Crystal record: HgMn3Te4 (P-3m1)

HgMn3Te4 was built from CdMn3Te4 (P-3m1; itself made from MnTe by substitution) by replacing Cd by Hg.

Method
PBE: plane-wave DFT (GPAW), gave the structure
PET-OMat-S: machine-learned potential, relaxed for itself
r2SCAN+rVV10: meta-GGA DFT (VASP), at the PBE geometry
PBEsol: plane-wave DFT (VASP), relaxed for itself

Computing times, on virtual CPUs of a shared server
Method | k-points | One run
PBE (GPAW) | 10×10×3 | 3.6 min on 8 CPUs
PBEsol (VASP) | 10×10×3 | not given
r2SCAN+rVV10 (VASP) | 10×10×3 | not given
PET-OMat-S | n/a | under 1 s on 1 CPU
One run is the wall time to compute the 8-atom cell from scratch, at fixed geometry with those k-points, plus any analysis of its bands, orbitals and charges, which differs between methods.

The density of states is a broadened average over interpolated bands, and can be 20% or more from the value at the Fermi level itself. The formation energy's elemental references include antiferromagnetic fcc Mn. Bulk HgMn3Te4 was computed with parallel spins. At its relaxed geometry under PBE, one antiparallel start ends about 25 meV per magnetic atom higher, and no other order was tried.

Structure
Trigonal, P-3m1 (No. 164), with a = 4.092 Å, c = 14.513 Å
Mn 2c (0, 0, 0.2936), 1b (0, 0, 1/2)
Hg 1a (0, 0, 0)
Te 2d (1/3, 2/3, 0.1986), 2d (2/3, 1/3, 0.4007)

Properties
Property | PBE | PET-OMat-S | r2SCAN+rVV10 | PBEsol
Formation energy (eV/atom) | −0.088 | −0.140 | n/a | −0.042
Spin moment per atom (μB) | 1.37 | n/a | 1.53 | 1.31
Volume per atom (Å³) | 26.31 | 26.88 | n/a | 23.54
Bulk modulus (GPa) | n/a | 14 | n/a | n/a
Density of states at E_F (states/eV per atom) | 0.47 | n/a | 0.47 | 0.63

It has no band gap in PBE, and the states at the Fermi level are mainly Mn d and Te p.

Stability
At 0 K, PET-OMat-S finds no imaginary vibration in a supercell of 32 atoms.